Relaxed structures: PdNi

A uniaxial stress strained PdNi along [11-20]. Positive strain is tensile. Indices refer to the conventional cell of the ordered crystal (R-3m). On the cubic axes of the simpler crystal in which Ni and Pd aren't told apart, [11-20] is of the type <110>. The atoms and the rest of the lattice relaxed, so that the only stress is the imposed one.

PdNi (R-3m), -0.5% uniaxial strain along [11-20], spin-polarized, relaxed in PBE (VASP):
{"group": "C2/m", "cell": {"a": 4.681, "b": 2.683, "c": 4.522, "beta": 110.33}, "sites": [["Ni", "2d", 0, 0.5, 0.5], ["Pd", "2a", 0, 0, 0]]}

PdNi (R-3m), -1% uniaxial strain along [11-20], spin-polarized, relaxed in PBE (VASP):
{"group": "C2/m", "cell": {"a": 4.691, "b": 2.67, "c": 4.531, "beta": 110.48}, "sites": [["Ni", "2d", 0, 0.5, 0.5], ["Pd", "2a", 0, 0, 0]]}

PdNi (R-3m), -1.5% uniaxial strain along [11-20], spin-polarized, relaxed in PBE (VASP):
{"group": "C2/m", "cell": {"a": 4.701, "b": 2.656, "c": 4.54, "beta": 110.62}, "sites": [["Ni", "2d", 0, 0.5, 0.5], ["Pd", "2a", 0, 0, 0]]}

PdNi (R-3m), -1.5% uniaxial strain along [11-20], other dimensions held, spin-polarized, relaxed in PBE (VASP):
{"group": "C2/m", "cell": {"a": 4.671, "b": 2.656, "c": 4.513, "beta": 110.18}, "sites": [["Ni", "2d", 0, 0.5, 0.5], ["Pd", "2a", 0, 0, 0]]}
